Cd6Sn2Se7Te (Pm)

Cd6Sn2Se7Te was modelled from Pb6Sn2Se7Te (Pm; itself made from PbSe by substitution) by replacing Pb by Cd.

Method
The geometry is from PBEsol (VASP, 500 eV cutoff) under symmetry constraints. Single-point runs followed with r2SCAN (VASP). Values from the machine-learned potential PET-OMAD-S follow a separate relaxation.

Computing times, on virtual CPUs of a shared server
Method | k-points | One run
PBEsol (VASP) | 4×8×4 | 3.6 min on 8 CPUs
r2SCAN (VASP) | 4×8×4 | 4.9 min on 16 CPUs
PET-OMAD-S | n/a | under 1 s on 1 CPU
One run is the wall time to compute the 16-atom cell from scratch, at fixed geometry with those k-points, plus any analysis of its bands, orbitals and charges, which differs between methods.

Spin-orbit coupling is left out of the properties listed below, though the crystal holds Te.

Structure
Monoclinic, Pm (No. 6), with a = 9.921 Å, b = 4.099 Å, c = 9.970 Å, β = 109.5°
Se 1a (0.245, 0, 0.243), 1a (0.494, 0, 0.997), 1b (0.616, 1/2, 0.374), 1a (0.751, 0, 0.761), 1b (0.880, 1/2, 0.120), 1a (0.007, 0, 0.498), 1b (0.131, 1/2, 0.883)
Sn 1a (0.750, 0, 0.245), 1b (0.877, 1/2, 0.630)
Te 1b (0.376, 1/2, 0.625)
Cd 1a (0.003, 0, 0.999), 1b (0.124, 1/2, 0.366), 1a (0.243, 0, 0.757), 1b (0.374, 1/2, 0.126), 1a (0.503, 0, 0.494), 1b (0.627, 1/2, 0.884)

Sn has 6 Se at 2.90 to 2.97 Å.

Properties
Method | Band gap (eV) | Formation energy (eV/atom) | Volume per atom (Å³) | Bulk modulus (GPa)
PBEsol | 0.00 | −0.450 | 23.89 | n/a
PET-OMAD-S | n/a | −0.438 | 23.87 | 59
r2SCAN | 0.19 | n/a | n/a | n/a

It has no band gap in PBEsol.

Stability
At 0 K, PET-OMAD-S finds no imaginary vibration in a supercell of 64 atoms.